Relaxed structures: Sc2Ga2AlN5

In Sc2Ga2AlN5, every Ga atom was replaced by B or In. Each began in the structure of Sc2Ga2AlN5, and the atoms and the lattice relaxed within its symmetry.

Sc2Ga2AlN5 (R3m), relaxed in optB88-vdW (VASP):
{"group": "R3m", "cell": {"a": 3.079, "c": 37.062}, "sites": [["Al", "3a", 0, 0, 0.6008], ["Ga", "3a", 0, 0, 0.8004], ["Ga", "3a", 0, 0, 0.9987], ["N", "3a", 0, 0, 0.1011], ["N", "3a", 0, 0, 0.298], ["N", "3a", 0, 0, 0.4993], ["N", "3a", 0, 0, 0.6975], ["N", "3a", 0, 0, 0.9035], ["Sc", "3a", 0, 0, 0.2012], ["Sc", "3a", 0, 0, 0.3995]]}

Sc2B2AlN5 (R3m), unstable to distortion according to a learned potential, relaxed in PBEsol (our DFT code):
{"group": "R3m", "cell": {"a": 2.874, "c": 34.563}, "sites": [["Al", "3a", 0, 0, 0.604], ["B", "3a", 0, 0, 0.001], ["B", "3a", 0, 0, 0.7992], ["N", "3a", 0, 0, 0.1045], ["N", "3a", 0, 0, 0.3041], ["N", "3a", 0, 0, 0.4923], ["N", "3a", 0, 0, 0.6933], ["N", "3a", 0, 0, 0.9038], ["Sc", "3a", 0, 0, 0.1983], ["Sc", "3a", 0, 0, 0.3996]]}

Sc2B2AlN5 (R3m), unstable to distortion according to a learned potential, relaxed in optB88-vdW (VASP):
{"group": "R3m", "cell": {"a": 2.9, "c": 34.893}, "sites": [["Al", "3a", 0, 0, 0.6043], ["B", "3a", 0, 0, 0.0012], ["B", "3a", 0, 0, 0.7997], ["N", "3a", 0, 0, 0.1041], ["N", "3a", 0, 0, 0.3032], ["N", "3a", 0, 0, 0.4922], ["N", "3a", 0, 0, 0.6929], ["N", "3a", 0, 0, 0.9038], ["Sc", "3a", 0, 0, 0.1988], ["Sc", "3a", 0, 0, 0.3999]]}

Sc2In2AlN5 (R3m), relaxed in optB88-vdW (VASP):
{"group": "R3m", "cell": {"a": 3.199, "c": 38.799}, "sites": [["Al", "3a", 0, 0, 0.4011], ["In", "3a", 0, 0, 0.0022], ["In", "3a", 0, 0, 0.1987], ["N", "3a", 0, 0, 0.097], ["N", "3a", 0, 0, 0.2997], ["N", "3a", 0, 0, 0.4961], ["N", "3a", 0, 0, 0.7063], ["N", "3a", 0, 0, 0.9016], ["Sc", "3a", 0, 0, 0.6004], ["Sc", "3a", 0, 0, 0.7969]]}

Sc2In2AlN5 (R3m), relaxed in r2SCAN+D3(BJ) (our DFT code):
{"group": "R3m", "cell": {"a": 3.169, "c": 38.444}, "sites": [["Al", "3a", 0, 0, 0.4009], ["In", "3a", 0, 0, 0.0024], ["In", "3a", 0, 0, 0.1987], ["N", "3a", 0, 0, 0.0968], ["N", "3a", 0, 0, 0.3001], ["N", "3a", 0, 0, 0.4964], ["N", "3a", 0, 0, 0.7059], ["N", "3a", 0, 0, 0.9013], ["Sc", "3a", 0, 0, 0.6005], ["Sc", "3a", 0, 0, 0.7969]]}

Sc2In2AlN5 (R3m), held on the lattice of Sc2Ga2AlN5, relaxed in r2SCAN (our DFT code):
{"group": "R3m", "cell": {"a": 3.059, "c": 36.865}, "sites": [["Al", "3a", 0, 0, 0.401], ["In", "3a", 0, 0, 0.0026], ["In", "3a", 0, 0, 0.1987], ["N", "3a", 0, 0, 0.0964], ["N", "3a", 0, 0, 0.3002], ["N", "3a", 0, 0, 0.4962], ["N", "3a", 0, 0, 0.7062], ["N", "3a", 0, 0, 0.9013], ["Sc", "3a", 0, 0, 0.6006], ["Sc", "3a", 0, 0, 0.7967]]}

Sc2In2AlN5 (R3m), held on the lattice of Sc2Ga2AlN5, relaxed in PBEsol (our DFT code):
{"group": "R3m", "cell": {"a": 3.055, "c": 36.714}, "sites": [["Al", "3a", 0, 0, 0.5988], ["In", "3a", 0, 0, 0.8014], ["In", "3a", 0, 0, 0.9975], ["N", "3a", 0, 0, 0.0985], ["N", "3a", 0, 0, 0.2937], ["N", "3a", 0, 0, 0.504], ["N", "3a", 0, 0, 0.7001], ["N", "3a", 0, 0, 0.9033], ["Sc", "3a", 0, 0, 0.2032], ["Sc", "3a", 0, 0, 0.3994]]}

Sc2In2AlN5 (R3m), held on the lattice of Sc2Ga2AlN5, relaxed in optB88-vdW (VASP):
{"group": "R3m", "cell": {"a": 3.079, "c": 37.062}, "sites": [["Al", "3a", 0, 0, 0.5988], ["In", "3a", 0, 0, 0.8014], ["In", "3a", 0, 0, 0.9975], ["N", "3a", 0, 0, 0.0985], ["N", "3a", 0, 0, 0.2935], ["N", "3a", 0, 0, 0.504], ["N", "3a", 0, 0, 0.7001], ["N", "3a", 0, 0, 0.9035], ["Sc", "3a", 0, 0, 0.2033], ["Sc", "3a", 0, 0, 0.3994]]}
